Relaxed structures: MgRuSn4

One point defect at a time was put into MgRuSn4: Mg vacancy; Ru-on-Mg antisite; Ru vacancy. The perfect cell has 24 atoms. Its lattice was held, and the atoms relaxed.

MgRuSn4 (I4/mcm), relaxed in r2SCAN (VASP):
{"group": "I4/mcm", "cell": {"a": 6.783, "c": 11.295}, "sites": [["Mg", "4c", 0, 0, 0], ["Ru", "4a", 0, 0, 0.25], ["Sn", "16l", 0.1546, 0.3454, 0.3602]]}

A neutral Mg vacancy in MgRuSn4 (I4/mcm), 24-atom cell, relaxed in r2SCAN (VASP):
{"group": "P4/m", "cell": {"a": 6.783, "c": 11.295}, "sites": [["Mg", "1a", 0, 0, 0], ["Mg", "1c", 0.5, 0.5, 0], ["Mg", "1d", 0.5, 0.5, 0.5], ["Ru", "2g", 0, 0, 0.2422], ["Ru", "2h", 0.5, 0.5, 0.2513], ["Sn", "8l", 0.1509, 0.3308, 0.3636], ["Sn", "8l", 0.1561, 0.6518, 0.1424]]}

A neutral Mg vacancy in MgRuSn4 (I4/mcm), 24-atom cell, relaxed in PBEsol (VASP):
{"group": "P4/m", "cell": {"a": 6.74, "c": 11.249}, "sites": [["Mg", "1a", 0, 0, 0], ["Mg", "1c", 0.5, 0.5, 0], ["Mg", "1d", 0.5, 0.5, 0.5], ["Ru", "2g", 0, 0, 0.2426], ["Ru", "2h", 0.5, 0.5, 0.252], ["Sn", "8l", 0.151, 0.3297, 0.3641], ["Sn", "8l", 0.1567, 0.6521, 0.1425]]}

A neutral Ru-on-Mg antisite in MgRuSn4 (I4/mcm), 24-atom cell, relaxed in r2SCAN (VASP):
{"group": "P4/m", "cell": {"a": 6.783, "c": 11.295}, "sites": [["Mg", "1a", 0, 0, 0], ["Mg", "1c", 0.5, 0.5, 0], ["Mg", "1d", 0.5, 0.5, 0.5], ["Ru", "1b", 0, 0, 0.5], ["Ru", "2g", 0, 0, 0.2347], ["Ru", "2h", 0.5, 0.5, 0.256], ["Sn", "8l", 0.1421, 0.3249, 0.3611], ["Sn", "8l", 0.1569, 0.6512, 0.1391]]}

A neutral Ru-on-Mg antisite in MgRuSn4 (I4/mcm), 24-atom cell, relaxed in PBEsol (VASP):
{"group": "P4/m", "cell": {"a": 6.74, "c": 11.249}, "sites": [["Mg", "1a", 0, 0, 0], ["Mg", "1c", 0.5, 0.5, 0], ["Mg", "1d", 0.5, 0.5, 0.5], ["Ru", "1b", 0, 0, 0.5], ["Ru", "2g", 0, 0, 0.2358], ["Ru", "2h", 0.5, 0.5, 0.2556], ["Sn", "8l", 0.1429, 0.3251, 0.3615], ["Sn", "8l", 0.1574, 0.6515, 0.1395]]}

A neutral Ru vacancy in MgRuSn4 (I4/mcm), 24-atom cell, relaxed in r2SCAN (VASP):
{"group": "P422", "cell": {"a": 6.783, "c": 11.295}, "sites": [["Mg", "2g", 0, 0, 0.2502], ["Mg", "2h", 0.5, 0.5, 0.2479], ["Ru", "1a", 0, 0, 0], ["Ru", "1c", 0.5, 0.5, 0], ["Ru", "1d", 0.5, 0.5, 0.5], ["Sn", "8p", 0.1562, 0.3468, 0.1088], ["Sn", "8p", 0.1572, 0.3387, 0.3886]]}

A neutral Ru vacancy in MgRuSn4 (I4/mcm), 24-atom cell, relaxed in PBEsol (VASP):
{"group": "P422", "cell": {"a": 6.74, "c": 11.249}, "sites": [["Mg", "2g", 0, 0, 0.2502], ["Mg", "2h", 0.5, 0.5, 0.2483], ["Ru", "1a", 0, 0, 0], ["Ru", "1c", 0.5, 0.5, 0], ["Ru", "1d", 0.5, 0.5, 0.5], ["Sn", "8p", 0.1566, 0.3463, 0.1089], ["Sn", "8p", 0.1573, 0.3384, 0.389]]}
